Relaxed structures from a DFT study of interstitial Ni in BN (F-43m); neutral

They can include metastable forms, forms that only their symmetry keeps from distorting, and reference structures, such as a clean host or a free molecule. Many lattices were held, and may come from another functional.

A supercell with the defect (32 B, 32 N and 1 Ni atoms), relaxed in r2SCAN:
65
Lattice="0 7.2267 0 -7.2267 0 0 0 0 7.2267" pbc="T T T"
B -3.592 0.002 0.044
B -5.405 1.816 0.016
B -1.829 1.844 0.023
B -7.215 3.606 0.009
B -3.6 3.614 0.006
B -5.318 5.34 0.081
B -7.003 7.087 0.237
N -2.699 0.904 0.926
N -4.505 2.709 0.919
N -0.898 2.713 0.913
N -6.303 4.481 0.933
N -2.692 4.517 0.908
N -6.283 0.93 0.968
N -4.449 6.305 0.972
N -0.87 6.295 0.952
B -7.217 1.819 1.816
B -3.603 1.805 1.817
B -5.409 3.6 1.825
B -1.796 3.607 1.797
B -7.209 5.38 1.829
B -3.583 5.417 1.828
B -5.364 7.221 1.845
B -1.795 7.225 1.814
N -4.501 0.903 2.726
N -0.903 0.906 2.704
N -6.316 2.708 2.714
N -2.711 2.71 2.709
N -4.509 4.51 2.727
N -0.906 4.486 2.692
N -6.297 6.309 2.713
N -2.715 6.316 2.705
B -7.218 7.216 3.541
B -3.615 0 3.609
B -5.407 1.818 3.613
B -1.812 1.815 3.601
B -3.619 3.609 3.619
B -0.002 3.599 3.583
B -5.409 5.417 3.63
B -1.855 5.384 3.561
N -0.973 6.226 4.356
N -2.753 0.921 4.488
N -6.302 0.956 4.472
N -4.521 2.717 4.524
N -0.919 2.743 4.482
N -6.317 4.488 4.507
N -2.729 4.505 4.516
N -4.502 6.315 4.538
B -0.133 5.246 5.269
B -3.619 1.841 5.429
B -0.043 1.894 5.404
B -5.413 3.609 5.433
B -1.838 3.605 5.416
B -3.607 5.406 5.432
B -1.951 0.092 5.451
B -5.297 7.216 5.503
Ni -0.055 7.008 5.684
N -1.092 1.106 6.246
N -6.326 2.712 6.333
N -2.737 2.739 6.335
N -4.488 4.486 6.342
N -0.92 4.483 6.317
N -2.722 6.33 6.343
N -4.472 0.939 6.351
N -6.015 6.333 6.593
B -1.782 5.427 7.226

A supercell with the defect (108 B, 108 N and 1 Ni atoms), relaxed in r2SCAN:
217
Lattice="0 10.84 0 -10.84 0 0 0 0 10.84" pbc="T T T"
B -3.622 0.007 0.014
B -9.022 1.817 0.012
B -5.414 1.816 0.008
B -1.842 1.848 0.01
B -7.22 3.619 0.006
B -3.629 3.633 -0.001
B -0.004 3.618 0.007
B -9.027 5.415 0.007
B -5.415 5.42 0.003
B -1.809 5.419 0.001
B -10.828 7.213 0.004
B -7.199 7.2 0.011
B -3.61 7.227 0.001
B -5.411 9.028 0.011
B -7.191 10.838 0.038
B -8.918 8.942 0.091
B -10.607 10.693 0.246
N -6.304 0.909 0.922
N -2.712 0.906 0.913
N -8.122 2.718 0.912
N -4.515 2.716 0.91
N -0.904 2.722 0.915
N -9.934 4.517 0.908
N -6.317 4.517 0.91
N -2.711 4.522 0.906
N -8.117 6.308 0.915
N -4.509 6.323 0.907
N -0.9 6.321 0.905
N -9.913 8.088 0.939
N -6.302 8.117 0.918
N -2.699 8.136 0.9
N -4.514 9.937 0.913
N -9.892 0.933 0.974
N -8.044 9.916 0.984
N -0.869 9.907 0.953
B -5.407 0.001 1.823
B -1.793 0.002 1.815
B -10.834 1.821 1.826
B -7.214 1.812 1.818
B -3.611 1.809 1.813
B -9.028 3.617 1.815
B -5.416 3.615 1.811
B -1.805 3.619 1.81
B -10.836 5.417 1.811
B -7.218 5.414 1.815
B -3.609 5.421 1.808
B -9.019 7.2 1.83
B -5.407 7.221 1.813
B -1.801 7.224 1.807
B -10.819 8.996 1.845
B -7.18 9.024 1.849
B -3.605 9.034 1.809
B -8.975 10.834 1.86
N -8.104 0.907 2.738
N -4.512 0.906 2.717
N -0.896 0.905 2.717
N -9.931 2.719 2.723
N -6.318 2.714 2.717
N -2.709 2.713 2.712
N -8.124 4.515 2.718
N -4.514 4.518 2.712
N -0.902 4.518 2.711
N -9.929 6.309 2.723
N -6.316 6.319 2.717
N -2.708 6.323 2.707
N -8.113 8.116 2.73
N -4.508 8.127 2.713
N -0.896 8.113 2.725
N -9.916 9.926 2.731
N -6.296 9.933 2.738
N -2.704 9.936 2.712
B -7.207 -0.001 3.631
B -3.612 0 3.612
B -9.025 1.812 3.624
B -5.417 1.809 3.617
B -1.806 1.81 3.612
B -10.837 3.619 3.615
B -7.223 3.614 3.619
B -3.613 3.615 3.611
B -9.029 5.414 3.621
B -5.417 5.418 3.615
B -1.806 5.418 3.607
B -10.835 7.212 3.62
B -7.218 7.219 3.624
B -3.611 7.224 3.61
B -9.017 9.023 3.627
B -5.409 9.031 3.623
B -1.805 9.027 3.614
B -10.832 10.838 3.619
N -9.931 0.905 4.519
N -6.318 0.906 4.523
N -2.714 0.906 4.51
N -8.125 2.713 4.522
N -4.519 2.714 4.514
N -0.904 2.715 4.511
N -9.934 4.517 4.516
N -6.322 4.517 4.52
N -2.713 4.518 4.51
N -8.126 6.319 4.524
N -4.517 6.322 4.515
N -0.904 6.313 4.508
N -9.931 8.12 4.52
N -6.319 8.126 4.524
N -2.714 8.124 4.508
N -8.118 9.933 4.524
N -4.519 9.935 4.513
N -0.903 9.933 4.514
B -9.021 0 5.417
B -5.424 0.001 5.417
B -7.223 1.808 5.422
B -3.621 1.811 5.411
B 0 1.818 5.41
B -9.032 3.618 5.418
B -5.423 3.615 5.419
B -1.812 3.62 5.409
B -7.226 5.419 5.424
B -3.618 5.419 5.414
B -0.002 5.417 5.409
B -9.03 7.222 5.423
B -5.422 7.223 5.421
B -1.813 7.212 5.401
B -7.222 9.031 5.427
B -3.63 9.029 5.402
B -0.002 9.02 5.409
B -1.821 10.839 5.403
N -8.122 0.904 6.322
N -4.533 0.908 6.31
N -0.919 0.913 6.299
N -9.936 2.725 6.309
N -6.326 2.714 6.323
N -2.722 2.72 6.308
N -8.129 4.518 6.325
N -4.523 4.519 6.319
N -0.909 4.527 6.306
N -9.937 6.312 6.314
N -6.326 6.322 6.325
N -2.719 6.319 6.314
N -8.129 8.13 6.332
N -4.525 8.125 6.318
N -0.917 8.102 6.291
N -9.929 9.931 6.309
N -6.323 9.936 6.327
N -2.747 9.93 6.285
B -0.007 0.001 7.143
B -7.222 0.002 7.232
B -3.644 0.003 7.199
B -9.024 1.824 7.215
B -5.428 1.813 7.223
B -1.825 1.826 7.204
B -7.227 3.618 7.228
B -3.624 3.622 7.219
B -0.007 3.635 7.204
B -9.032 5.417 7.226
B -5.426 5.42 7.226
B -1.817 5.419 7.214
B -7.226 7.224 7.231
B -3.63 7.217 7.219
B -0.008 7.197 7.197
B -9.035 9.035 7.234
B -5.423 9.03 7.226
B -1.873 8.998 7.158
N -0.999 9.861 7.966
N -6.321 0.908 8.134
N -2.772 0.927 8.081
N -9.932 0.967 8.071
N -8.124 2.72 8.132
N -4.533 2.724 8.124
N -0.926 2.765 8.085
N -9.938 4.52 8.126
N -6.327 4.521 8.13
N -2.726 4.528 8.121
N -8.128 6.32 8.132
N -4.526 6.319 8.127
N -0.912 6.313 8.12
N -9.937 8.099 8.111
N -6.318 8.124 8.134
N -2.737 8.111 8.117
N -8.115 9.927 8.149
N -4.524 9.937 8.126
B -0.145 8.86 8.877
B -5.42 0.002 9.038
B -1.96 0.085 9.035
B -7.208 1.827 9.042
B -3.642 1.836 9.027
B -0.053 1.903 9.005
B -9.033 3.617 9.034
B -5.425 3.626 9.035
B -1.83 3.636 9.025
B -7.224 5.418 9.036
B -3.627 5.421 9.03
B -0.002 5.416 9.031
B -9.024 7.212 9.045
B -5.418 7.22 9.036
B -1.836 7.197 9.024
B -7.208 9.015 9.049
B -3.625 9.029 9.029
B -8.905 10.821 9.124
Ni -0.041 10.617 9.306
N -1.102 1.11 9.834
N -4.521 0.912 9.94
N -9.945 2.719 9.94
N -6.313 2.724 9.942
N -2.755 2.756 9.937
N -8.128 4.517 9.94
N -4.527 4.528 9.938
N -0.909 4.521 9.936
N -9.933 6.317 9.939
N -6.311 6.312 9.942
N -2.722 6.314 9.935
N -4.515 8.127 9.939
N -0.925 8.092 9.923
N -6.313 9.933 9.949
N -2.731 9.947 9.939
N -8.078 0.939 9.962
N -8.085 8.084 9.955
N -9.614 9.942 10.216
B -1.788 9.043 10.832

A supercell with the defect (32 B, 32 N and 1 Ni atoms), relaxed in HSE06 with r2SCAN's correction to the forces for the k-mesh:
65
Lattice="0 7.1949 0 -7.1949 0 0 0 0 7.1949" pbc="T T T"
B -3.579 0.004 0.041
B -5.381 1.81 0.014
B -1.825 1.841 0.025
B -7.184 3.591 0.007
B -3.585 3.601 0.005
B -5.293 5.319 0.079
B -6.967 7.055 0.237
N -2.688 0.902 0.922
N -4.485 2.699 0.913
N -0.894 2.702 0.909
N -6.276 4.463 0.926
N -2.68 4.499 0.901
N -0.866 6.268 0.948
N -6.254 0.929 0.963
N -4.431 6.278 0.965
B -7.185 1.811 1.808
B -3.588 1.798 1.808
B -5.385 3.585 1.815
B -1.789 3.592 1.788
B -7.177 5.357 1.82
B -3.568 5.393 1.818
B -5.342 7.191 1.834
B -1.786 7.193 1.805
N -4.483 0.901 2.712
N -0.897 0.902 2.693
N -6.288 2.695 2.702
N -2.699 2.699 2.695
N -4.488 4.491 2.712
N -0.902 4.467 2.679
N -6.268 6.281 2.699
N -2.704 6.289 2.691
B -1.849 5.358 3.542
B -7.186 7.18 3.529
B -3.599 0 3.591
B -5.383 1.809 3.597
B -1.803 1.807 3.584
B -3.603 3.593 3.602
B -0.001 3.584 3.566
B -5.384 5.393 3.611
N -0.966 6.195 4.331
N -6.271 0.942 4.462
N -2.742 0.92 4.464
N -4.501 2.705 4.503
N -0.914 2.73 4.462
N -6.287 4.468 4.483
N -2.717 4.485 4.494
N -4.482 6.289 4.515
B -0.134 5.222 5.238
B -1.948 0.099 5.427
B -3.602 1.835 5.403
B -0.043 1.882 5.381
B -5.389 3.594 5.408
B -1.829 3.589 5.391
B -3.592 5.384 5.407
B -5.279 7.192 5.47
Ni -0.081 6.966 5.673
N -1.092 1.105 6.219
N -4.452 0.937 6.321
N -6.298 2.7 6.304
N -2.726 2.729 6.307
N -4.469 4.468 6.311
N -0.917 4.463 6.287
N -2.712 6.304 6.313
N -5.99 6.309 6.557
B -1.774 5.405 7.192

A supercell with the defect (32 B, 32 N and 1 Ni atoms), relaxed in PBEsol with r2SCAN's correction to the forces for the k-mesh:
65
Lattice="0 7.2134 0 -7.2134 0 0 0 0 7.2134" pbc="T T T"
B -3.588 0.001 0.04
B -5.397 1.812 0.013
B -1.829 1.84 0.028
B -7.203 3.601 0.012
B -3.594 3.606 0.007
B -1.783 5.416 0
B -5.311 5.326 0.082
B -7.013 7.084 0.221
N -2.697 0.902 0.924
N -4.498 2.704 0.916
N -0.897 2.709 0.913
N -6.294 4.473 0.932
N -2.689 4.508 0.907
N -0.876 6.286 0.946
N -6.274 0.927 0.962
N -4.447 6.293 0.965
B -7.205 1.817 1.812
B -3.598 1.801 1.812
B -5.399 3.594 1.821
B -1.795 3.601 1.796
B -7.198 5.374 1.824
B -3.58 5.405 1.824
B -5.361 7.209 1.836
B -1.795 7.211 1.809
N -4.493 0.902 2.716
N -0.904 0.906 2.698
N -6.304 2.706 2.707
N -2.707 2.706 2.704
N -4.502 4.503 2.721
N -0.905 4.482 2.689
N -6.289 6.298 2.707
N -2.712 6.304 2.699
B -7.205 7.209 3.532
B -3.608 0 3.6
B -5.39 1.82 3.599
B -1.809 1.811 3.596
B -3.612 3.602 3.612
B -0.001 3.596 3.578
B -5.401 5.408 3.622
B -1.854 5.371 3.555
N -6.283 0.968 4.45
N -0.987 6.217 4.363
N -2.745 0.919 4.48
N -4.51 2.713 4.515
N -0.919 2.738 4.477
N -6.306 4.481 4.499
N -2.724 4.495 4.508
N -4.492 6.302 4.526
B -0.123 5.245 5.278
B -1.938 0.071 5.43
B -3.608 1.835 5.417
B -0.038 1.896 5.395
B -5.401 3.603 5.422
B -1.833 3.599 5.408
B -3.6 5.395 5.422
B -5.283 7.201 5.486
Ni -0.024 7.033 5.631
N -1.084 1.095 6.249
N -4.465 0.934 6.339
N -6.313 2.709 6.322
N -2.729 2.731 6.324
N -4.48 4.476 6.329
N -0.918 4.477 6.312
N -2.717 6.314 6.33
N -6.023 6.304 6.571
